Hf4MnPb2 (I4/mcm)

The starting structure is that of Ti4NiBi2 (I4/mcm), with Ni replaced by Mn, Ti replaced by Hf, and Bi replaced by Pb.

Method
VASP relaxed the atoms and the lattice in PBE, with PBE PAW potentials (Mn_pv, Hf_pv, Pb_d), a 520 eV cutoff, Gaussian smearing of 0.1 eV and 5×5×5 k-points along the computed cell's own vectors. The spins are collinear and spin–orbit coupling is left out, so no moment has an orbital part. An atom's moment is the part within a sphere round it, so the atoms' moments needn't add up to the cell's. In a test, a search of spin orders like the one below ended with antiparallel spins for three in four known antiferromagnets, and with parallel ones for seven in eight ferromagnets.

Computing times, on virtual CPUs of a shared server
Method | k-points | Work | Runs | Total CPU time
PBE (VASP) | 5×5×5 | 1 cell of 14 atoms, relaxed | 6 | 10 h
A total includes any relaxation, mostly from another method's geometry, and further runs for band edges, spin states, other properties or references, whose cells and meshes can differ.

The PBE formation energy is against the pure elements, each relaxed by the same method, and has no fitted corrections. In a test on known compounds, such values lay typically 0.05 eV per atom from measured enthalpies, and over 0.18 in one case of ten. It doesn't show whether the crystal is stable against other compounds.

Results
Net spin moment of the 14-atom cell: PBE gives 0.04 μB
Formation energy: PBE gives −0.140 eV/atom
Volume: PBE gives 23.38 Å³ per atom

In PBE the state given has no atom with a moment of 0.1 μB or more, and no gap or one of under 0.1 eV. Its spins started with sizes of 4 μB on Mn. The crystal was first relaxed from a start with parallel spins, and two other patterns of signs were then tried at that geometry. The first state is the one given. The nearest other had no atom with a moment of 0.1 μB or more, with a net moment of 0.00 μB for this cell, and lay within 1 meV per atom of Mn of it, above or below. So small a difference leaves the true order open. The relaxation kept the symmetry of the atoms and their starting spins. Any distortions of under 0.02 Å were then averaged out.

Structure
The crystal is tetragonal (I4/mcm). Its 14-atom cell in POSCAR format:
Hf4MnPb2
1.0
-5.4778 5.4778 2.7268
5.4778 -5.4778 2.7268
5.4778 5.4778 -2.7268
Mn Hf Pb
2 8 4
Direct
0.75 0.75 0
0.25 0.25 0
0.8107 0.9205 0.7312
0.9205 0.1893 0.1098
0.5795 0.6893 0.2688
0.6893 0.4205 0.1098
0.0795 0.8107 0.8902
0.1893 0.0795 0.2688
0.3107 0.5795 0.8902
0.4205 0.3107 0.7312
0.8664 0.6336 0.5
0.1336 0.3664 0.5
0.3664 0.8664 0.2328
0.6336 0.1336 0.7672

Spin moments in μB, in the same order of atoms:
PBE: 0.06 0.06 −0.01 −0.01 −0.01 −0.01 −0.01 −0.01 −0.01 −0.01 0.00 0.00 0.00 0.00